ZnNiIn4O8 (F-43m)

ZnNiIn4O8 was derived from MnIn2O4 (Fd-3m) by replacing Mn by Zn, then replacing 50% of the Zn by Ni in an ordered pattern.

We optimised the atoms and lattice with plane-wave PBEsol in VASP, keeping the symmetry. For comparison we relaxed it with the machine-learned potential PET-OMat-S.

Computing times, on virtual CPUs of a shared server
Method | k-points | One run
PBEsol (VASP) | 6×6×6 | 2.4 min on 4 CPUs
PET-OMat-S | n/a | under 1 s on 1 CPU
One run is the wall time to compute the 14-atom cell from scratch, at fixed geometry with those k-points, plus any analysis of its bands, orbitals and charges, which differs between methods.

The density of states is a broadened average over interpolated bands, and can be 20% or more from the value at the Fermi level itself. PBEsol often misses the gap of magnetic compounds like this one. The spins were started parallel, and another order may lie lower.

The crystal is cubic (F-43m). Its primitive cell in fractional coordinates:
a, b, c = 6.305, 6.305, 6.305 Å; α, β, γ = 60°, 60°, 60°
O 0.1307 0.1307 0.1307
O 0.1356 0.6215 0.6215
O 0.1307 0.6078 0.1307
O 0.1307 0.1307 0.6078
O 0.6215 0.6215 0.1356
O 0.6215 0.1356 0.6215
O 0.6078 0.1307 0.1307
O 0.6215 0.6215 0.6215
Ni 0.75 0.75 0.75
Zn 0 0 0
In 0.3751 0.3751 0.3751
In 0.3751 0.3751 0.8748
In 0.3751 0.8748 0.3751
In 0.8748 0.3751 0.3751

At 0 K, PET-OMat-S finds no imaginary vibration at the zone centre.

Property | PBEsol | PET-OMat-S
Formation energy (eV/atom) | −1.419 | n/a
Spin moment per atom (μB) | 0.14 | n/a
Volume per atom (Å³) | 12.66 | 13.24
Bulk modulus (GPa) | n/a | 135
Density of states within 0.4 eV of E_F (states/eV per atom) | 0.22 | n/a

It has no band gap in PBEsol, and the states at the Fermi level are mainly Ni d.